Orthorhombic LaCu2Au from first principles

LaCu2Au was derived from LaAu3 (P63/mmc) by replacing 66.7% of the Au by Cu in an ordered pattern.

Method
r2SCAN: meta-GGA DFT (our DFT code), gave the structure
HSE06: hybrid DFT (our DFT code), relaxed for itself
PBEsol: plane-wave DFT (our DFT code), relaxed for itself
PET-OMat-S: machine-learned potential, relaxed for itself

Computing times, on virtual CPUs of a shared AMD EPYC server
Method | k-points | One run
r2SCAN (our DFT code) | 7×7×9 | 74 s on 1 CPU
r2SCAN (GPAW) | 7×7×9 | not given
PBEsol (our DFT code) | 7×7×9 | 52 s on 1 CPU
r2SCAN+SOC (our DFT code) | 7×7×9 | 88 s on 8 CPUs
HSE06 (our DFT code) | 6×6×7 | 45 s on 8 CPUs
HSEsol (our DFT code) | 6×6×7 | 51 s on 8 CPUs
PET-OMat-S | n/a | under 1 s on 1 CPU
One run is the wall time to compute the 8-atom cell from scratch, at fixed geometry with those k-points, plus any analysis of its bands, orbitals and charges, which differs between methods.

HSE06 tends to make a metal's bands too wide and its moments too large, so a GGA is often nearer to measurement. The density of states is a broadened average over interpolated bands, and can be 20% or more from the value at the Fermi level itself.

Properties
Property | Method and value
Formation energy (eV/atom) | r2SCAN gives −0.333, HSE06 gives −0.335, PBEsol gives −0.278, PET-OMat-S gives −0.347
Volume per atom (Å³) | r2SCAN gives 20.23, HSE06 gives 20.64, PBEsol gives 19.48, PET-OMat-S gives 20.39
Bulk modulus (GPa) | r2SCAN gives 81, HSE06 gives 73, PBEsol gives 86, PET-OMat-S gives 77
Density of states within 0.4 eV of E_F (states/eV per atom) | r2SCAN gives 0.51, HSE06 gives 0.43, PBEsol gives 0.53
Shear modulus (GPa) | r2SCAN gives 26, PBEsol gives 25, PET-OMat-S gives 24
Debye temperature from elasticity (K) | r2SCAN gives 202, PBEsol gives 197, PET-OMat-S gives 196

It has no band gap in r2SCAN. It has none in HSE06 or HSEsol either.

Stability
At 0 K, PBEsol finds no imaginary vibration at the zone centre. Its r2SCAN energy of mixing from LaAu3 and LaCu3 in the P63/mmc structure is −30 meV/atom.

Structure
The crystal is orthorhombic (Cmcm). Its primitive cell in extended XYZ format, in Å:
8
Lattice="6.4112 0 0 -3.2056 5.7762 0 0 0 4.3707" pbc="T T T"
La 0 3.864 1.093
La 3.206 1.912 3.278
Au 3.206 4.145 1.093
Au 0 1.631 3.278
Cu -1.922 5.101 3.278
Cu 5.127 0.676 1.093
Cu 1.284 0.676 1.093
Cu 1.922 5.101 3.278